Tetragonal Ca6As2Cl3Br3 from first principles

Ca6As2Cl3Br3 was derived from Ca6As2Cl3Br3 (P-4m2; itself made from Ca3AsCl3 by substitution) by rearranging the Cl and Br atoms into a pattern of space group P4mm.

Method
PBEsol: plane-wave DFT (GPAW), gave the structure
PBE0: hybrid DFT (VASP), at the PBEsol geometry
PET-OMAD-S: machine-learned potential, relaxed for itself

Computing times, on virtual CPUs of a shared server
Method | k-points | One run
PBEsol (GPAW) | 4×4×2 | 4.8 min on 4 CPUs
PBE0 (VASP) | 3×3×1 | not given
PET-OMAD-S | n/a | under 1 s on 1 CPU
One run is the wall time to compute the 14-atom cell from scratch, at fixed geometry with those k-points, plus any analysis of its bands, orbitals and charges, which differs between methods.

The formation energy's elemental references include the Br2 molecule.

Structure
The crystal is tetragonal (P4mm). Its primitive cell in extended XYZ format, in Å:
14
Lattice="0 -5.7825 0 5.7825 0 0 0 0 11.5436" pbc="T T T"
Cl 2.891 0 2.879
Cl 2.891 -2.891 0.081
Cl 0 -2.891 2.879
Br 0 -2.891 8.656
Br 2.891 0 8.656
Br 2.891 -2.891 5.676
Ca 0 0 2.882
Ca 0 -2.891 0.077
Ca 2.891 0 0.077
Ca 0 0 8.654
Ca 0 -2.891 5.687
Ca 2.891 0 5.687
As 0 0 0.017
As 0 0 5.746

Properties
Property | Method and value
Band gap (eV) | PBEsol gives 1.58, PBE0 gives 3.26
Formation energy (eV/atom) | PBEsol gives −1.971, PET-OMAD-S gives −1.964
Volume per atom (Å³) | PBEsol gives 27.57, PET-OMAD-S gives 27.50
Bulk modulus (GPa) | PET-OMAD-S gives 39

In PBEsol the gap is direct; the valence edge is mainly As p; the conduction edge is mainly Ca d.

Stability
At 0 K, PET-OMAD-S finds no imaginary vibration in a supercell of 56 atoms.